Relaxed structures: Tl2RuCl2Br4

Biaxial strain was applied to Tl2RuCl2Br4 in the (010) plane. Positive strain is tensile. Indices refer to the conventional cell of the ordered crystal (C2/m). The atoms and the rest of the lattice relaxed, so that the only stress is the imposed one.

Tl2RuCl2Br4 (C2/m), spin-polarized, relaxed in PBEsol (VASP):
{"group": "C2/m", "cell": {"a": 11.699, "b": 7.126, "c": 7.362, "beta": 127.75}, "sites": [["Br", "8j", 0.0295, 0.2434, 0.7939], ["Cl", "4i", 0.2456, 0, 0.2908], ["Ru", "2a", 0, 0, 0], ["Tl", "4i", 0.2479, 0, 0.7215]]}

Tl2RuCl2Br4 (C2/m), spin-polarized, relaxed in SOGGA (VASP):
{"group": "C2/m", "cell": {"a": 11.599, "b": 7.085, "c": 7.332, "beta": 127.91}, "sites": [["Br", "8j", 0.0295, 0.2437, 0.7937], ["Cl", "4i", 0.2474, 0, 0.292], ["Ru", "2a", 0, 0, 0], ["Tl", "4i", 0.2477, 0, 0.7198]]}

Tl2RuCl2Br4 (C2/m), -0.75% biaxial strain in the (010) plane, spin-polarized, relaxed in r2SCAN (VASP):
{"group": "C2/m", "cell": {"a": 11.867, "b": 7.468, "c": 7.491, "beta": 128.54}, "sites": [["Br", "8j", 0.0222, 0.2374, 0.7864], ["Cl", "4i", 0.2453, 0, 0.2789], ["Ru", "2a", 0, 0, 0], ["Tl", "4i", 0.2496, 0.5, 0.2698]]}

Tl2RuCl2Br4 (C2/m), -0.75% biaxial strain in the (010) plane, spin-polarized, relaxed in PBEsol (VASP):
{"group": "C2/m", "cell": {"a": 11.613, "b": 7.181, "c": 7.305, "beta": 127.76}, "sites": [["Br", "8j", 0.0287, 0.242, 0.7916], ["Cl", "4i", 0.2475, 0, 0.2911], ["Ru", "2a", 0, 0, 0], ["Tl", "4i", 0.2494, 0, 0.7233]]}

Tl2RuCl2Br4 (C2/m), -0.75% biaxial strain in the (010) plane, spin-polarized, relaxed in SOGGA (VASP):
{"group": "C2/m", "cell": {"a": 11.513, "b": 7.137, "c": 7.281, "beta": 127.92}, "sites": [["Br", "8j", 0.0288, 0.2424, 0.7917], ["Cl", "4i", 0.2493, 0, 0.2925], ["Ru", "2a", 0, 0, 0], ["Tl", "4i", 0.2488, 0, 0.7213]]}

Tl2RuCl2Br4 (C2/m), -1.5% biaxial strain in the (010) plane, spin-polarized, relaxed in r2SCAN (VASP):
{"group": "C2/m", "cell": {"a": 11.778, "b": 7.535, "c": 7.434, "beta": 128.54}, "sites": [["Br", "8j", 0.0207, 0.2358, 0.7835], ["Cl", "4i", 0.2472, 0, 0.2782], ["Ru", "2a", 0, 0, 0], ["Tl", "4i", 0.2487, 0.5, 0.2681]]}

Tl2RuCl2Br4 (C2/m), -1.5% biaxial strain in the (010) plane, spin-polarized, relaxed in PBEsol (VASP):
{"group": "C2/m", "cell": {"a": 11.525, "b": 7.243, "c": 7.25, "beta": 127.76}, "sites": [["Br", "8j", 0.0278, 0.2404, 0.7892], ["Cl", "4i", 0.2493, 0, 0.2912], ["Ru", "2a", 0, 0, 0], ["Tl", "4i", 0.2491, 0.5, 0.2745]]}

Tl2RuCl2Br4 (C2/m), -1.5% biaxial strain in the (010) plane, spin-polarized, relaxed in SOGGA (VASP):
{"group": "C2/m", "cell": {"a": 11.426, "b": 7.198, "c": 7.226, "beta": 127.92}, "sites": [["Br", "8j", 0.028, 0.2408, 0.7895], ["Cl", "4i", 0.2488, 0.5, 0.7072], ["Ru", "2a", 0, 0, 0], ["Tl", "4i", 0.2497, 0.5, 0.2767]]}

Tl2RuCl2Br4 (C2/m), -2.25% biaxial strain in the (010) plane, spin-polarized, relaxed in r2SCAN (VASP):
{"group": "C2/m", "cell": {"a": 11.688, "b": 7.611, "c": 7.378, "beta": 128.54}, "sites": [["Br", "8j", 0.0193, 0.2339, 0.7807], ["Cl", "4i", 0.2492, 0, 0.2778], ["Ru", "2a", 0, 0, 0], ["Tl", "4i", 0.2475, 0.5, 0.2663]]}

Tl2RuCl2Br4 (C2/m), -2.25% biaxial strain in the (010) plane, spin-polarized, relaxed in PBEsol (VASP):
{"group": "C2/m", "cell": {"a": 11.437, "b": 7.315, "c": 7.195, "beta": 127.76}, "sites": [["Br", "8j", 0.027, 0.2385, 0.787], ["Cl", "4i", 0.2488, 0.5, 0.7085], ["Ru", "2a", 0, 0, 0], ["Tl", "4i", 0.2474, 0.5, 0.272]]}

Tl2RuCl2Br4 (C2/m), -2.25% biaxial strain in the (010) plane, spin-polarized, relaxed in SOGGA (VASP):
{"group": "C2/m", "cell": {"a": 11.339, "b": 7.268, "c": 7.171, "beta": 127.92}, "sites": [["Br", "8j", 0.0272, 0.239, 0.7873], ["Cl", "4i", 0.2468, 0.5, 0.707], ["Ru", "2a", 0, 0, 0], ["Tl", "4i", 0.2477, 0.5, 0.274]]}

Tl2RuCl2Br4 (C2/m), -2.25% biaxial strain in the (010) plane, other dimensions held, spin-polarized, relaxed in r2SCAN (VASP):
{"group": "C2/m", "cell": {"a": 11.688, "b": 7.411, "c": 7.378, "beta": 128.54}, "sites": [["Br", "8j", 0.0218, 0.2387, 0.7833], ["Cl", "4i", 0.2489, 0, 0.2814], ["Ru", "2a", 0, 0, 0], ["Tl", "4i", 0.2491, 0.5, 0.2698]]}

Tl2RuCl2Br4 (C2/m), -2.25% biaxial strain in the (010) plane, other dimensions held, spin-polarized, relaxed in PBEsol (VASP):
{"group": "C2/m", "cell": {"a": 11.437, "b": 7.127, "c": 7.195, "beta": 127.76}, "sites": [["Br", "8j", 0.0281, 0.2433, 0.7879], ["Cl", "4i", 0.249, 0.5, 0.707], ["Ru", "2a", 0, 0, 0], ["Tl", "4i", 0.2495, 0, 0.724]]}

Tl2RuCl2Br4 (C2/m), -2.25% biaxial strain in the (010) plane, other dimensions held, spin-polarized, relaxed in SOGGA (VASP):
{"group": "C2/m", "cell": {"a": 11.339, "b": 7.08, "c": 7.171, "beta": 127.92}, "sites": [["Br", "8j", 0.0286, 0.2437, 0.7885], ["Cl", "4i", 0.2472, 0.5, 0.7051], ["Ru", "2a", 0, 0, 0], ["Tl", "4i", 0.249, 0, 0.722]]}
